Relaxed structures: HfZr3N2

One point defect at a time was put into HfZr3N2: N vacancy (site 1 of 3); N vacancy (site 3 of 3); H interstitial. The perfect cell has 24 atoms. Its lattice was held, and the atoms relaxed.

HfZr3N2 (Cmmm), relaxed in r2SCAN:
{"group": "Cmmm", "cell": {"a": 7.594, "b": 7.661, "c": 6.578}, "sites": [["Hf", "4h", 0.2042, 0.5, 0.5], ["N", "2a", 0, 0, 0], ["N", "2d", 0, 0, 0.5], ["N", "4l", 0, 0.5, 0.2561], ["Zr", "4g", 0.2031, 0.5, 0], ["Zr", "8n", 0, 0.2036, 0.2505]]}

HfZr3N2 (Cmmm), relaxed in PBEsol:
{"group": "Cmmm", "cell": {"a": 7.539, "b": 7.596, "c": 6.524}, "sites": [["Hf", "4h", 0.2045, 0.5, 0.5], ["N", "2a", 0, 0, 0], ["N", "2d", 0, 0, 0.5], ["N", "4l", 0, 0.5, 0.2552], ["Zr", "4g", 0.2034, 0.5, 0], ["Zr", "8n", 0, 0.2038, 0.2504]]}

HfZr3N2 (Cmmm), relaxed in r2SCAN+SOC:
{"group": "Cmmm", "cell": {"a": 7.593, "b": 7.661, "c": 6.576}, "sites": [["Hf", "4h", 0.2043, 0.5, 0.5], ["N", "2a", 0, 0, 0], ["N", "2d", 0, 0, 0.5], ["N", "4l", 0, 0.5, 0.2564], ["Zr", "4g", 0.2031, 0.5, 0], ["Zr", "8n", 0, 0.2036, 0.2505]]}

A neutral N vacancy (site 1 of 3) in HfZr3N2 (Cmmm), 24-atom cell, relaxed in r2SCAN:
{"group": "Immm", "cell": {"a": 7.594, "b": 7.661, "c": 13.156}, "sites": [["Hf", "8m", 0.205, 0.5, 0.2485], ["N", "2a", 0, 0, 0], ["N", "4i", 0, 0, 0.2462], ["N", "4j", 0, 0.5, 0.1265], ["N", "4j", 0, 0.5, 0.3724], ["Zr", "4e", 0.2007, 0.5, 0.5], ["Zr", "4f", 0.205, 0.5, 0], ["Zr", "8l", 0, 0.204, 0.1246], ["Zr", "8l", 0, 0.2083, 0.3685]]}

A neutral N vacancy (site 1 of 3) in HfZr3N2 (Cmmm), 24-atom cell, relaxed in PBEsol:
{"group": "Immm", "cell": {"a": 7.539, "b": 7.596, "c": 13.048}, "sites": [["Hf", "8m", 0.2055, 0.5, 0.2488], ["N", "2a", 0, 0, 0], ["N", "4i", 0, 0, 0.2471], ["N", "4j", 0, 0.5, 0.1261], ["N", "4j", 0, 0.5, 0.3725], ["Zr", "4e", 0.2016, 0.5, 0.5], ["Zr", "4f", 0.2052, 0.5, 0], ["Zr", "8l", 0, 0.2043, 0.1248], ["Zr", "8l", 0, 0.2087, 0.3694]]}

A neutral N vacancy (site 3 of 3) in HfZr3N2 (Cmmm), 24-atom cell, relaxed in r2SCAN:
{"group": "C2/m", "cell": {"a": 10.787, "b": 13.156, "c": 7.594, "beta": 134.75}, "sites": [["Hf", "4i", 0.0001, 0, 0.2015], ["Hf", "4i", 0.0001, 0.5, 0.2047], ["N", "2c", 0, 0, 0.5], ["N", "4g", 0, 0.1217, 0], ["N", "4g", 0, 0.3787, 0], ["N", "4h", 0, 0.2463, 0.5], ["Zr", "8j", 0, 0.2512, 0.204], ["Zr", "8j", 0.2036, 0.1243, 0.7036], ["Zr", "8j", 0.2073, 0.37, 0.7073]]}

A neutral N vacancy (site 3 of 3) in HfZr3N2 (Cmmm), 24-atom cell, relaxed in PBEsol:
{"group": "C2/m", "cell": {"a": 10.702, "b": 13.048, "c": 7.539, "beta": 134.79}, "sites": [["Hf", "4i", 0.0001, 0, 0.7976], ["Hf", "4i", 0.0001, 0.5, 0.795], ["N", "2c", 0, 0, 0.5], ["N", "4g", 0, 0.1225, 0], ["N", "4g", 0, 0.3782, 0], ["N", "4h", 0, 0.2473, 0.5], ["Zr", "8j", 0, 0.2508, 0.7957], ["Zr", "8j", 0.2039, 0.1245, 0.7039], ["Zr", "8j", 0.2077, 0.3708, 0.7076]]}

A neutral H interstitial in HfZr3N2 (Cmmm), 24-atom cell, relaxed in r2SCAN:
{"group": "C2", "cell": {"a": 10.787, "b": 13.156, "c": 7.594, "beta": 134.75}, "sites": [["H", "2b", 0, 0.3044, 0.5], ["Hf", "4c", 0.2441, 0.0013, 0.29], ["Hf", "4c", 0.2467, 0.5003, 0.2927], ["N", "4c", 0.2495, 0.8785, 0.499], ["N", "4c", 0.2498, 0.0002, 0.9996], ["N", "4c", 0.2499, 0.2501, 0.0004], ["N", "4c", 0.2499, 0.6223, 0.5001], ["Zr", "4c", 0.0456, 0.3764, 0.7926], ["Zr", "4c", 0.0463, 0.8752, 0.7935], ["Zr", "4c", 0.0466, 0.6249, 0.7929], ["Zr", "4c", 0.0466, 0.1241, 0.7953], ["Zr", "4c", 0.2452, 0.7495, 0.2913], ["Zr", "4c", 0.2465, 0.2505, 0.2931]]}

A neutral H interstitial in HfZr3N2 (Cmmm), 24-atom cell, relaxed in PBEsol:
{"group": "C2", "cell": {"a": 10.702, "b": 13.048, "c": 7.539, "beta": 134.79}, "sites": [["H", "2b", 0, 0.3062, 0.5], ["Hf", "4c", 0.2456, 0.0012, 0.2913], ["Hf", "4c", 0.2478, 0.5002, 0.2936], ["N", "4c", 0.2493, 0.8779, 0.4989], ["N", "4c", 0.2498, 0.0001, 0.9997], ["N", "4c", 0.2499, 0.6228, 0.5], ["N", "4c", 0.25, 0.2501, 0.0006], ["Zr", "4c", 0.0455, 0.3762, 0.7936], ["Zr", "4c", 0.0462, 0.8752, 0.7943], ["Zr", "4c", 0.0464, 0.1242, 0.7957], ["Zr", "4c", 0.0465, 0.6249, 0.7937], ["Zr", "4c", 0.2462, 0.7495, 0.2922], ["Zr", "4c", 0.2475, 0.2505, 0.2939]]}

A neutral H interstitial in HfZr3N2 (Cmmm), 24-atom cell, relaxed in r2SCAN+SOC:
{"group": "C2", "cell": {"a": 10.786, "b": 13.152, "c": 7.593, "beta": 134.74}, "sites": [["H", "2b", 0, 0.3035, 0.5], ["Hf", "4c", 0.2435, 0.0013, 0.2895], ["Hf", "4c", 0.2462, 0.5004, 0.2924], ["N", "4c", 0.2495, 0.8786, 0.499], ["N", "4c", 0.2498, 0.0002, 0.9996], ["N", "4c", 0.2499, 0.2501, 0.0004], ["N", "4c", 0.2499, 0.6223, 0.5001], ["Zr", "4c", 0.0457, 0.3765, 0.792], ["Zr", "4c", 0.0463, 0.8753, 0.7929], ["Zr", "4c", 0.0466, 0.1241, 0.7948], ["Zr", "4c", 0.0466, 0.6249, 0.7926], ["Zr", "4c", 0.2446, 0.7495, 0.2908], ["Zr", "4c", 0.246, 0.2506, 0.2926]]}
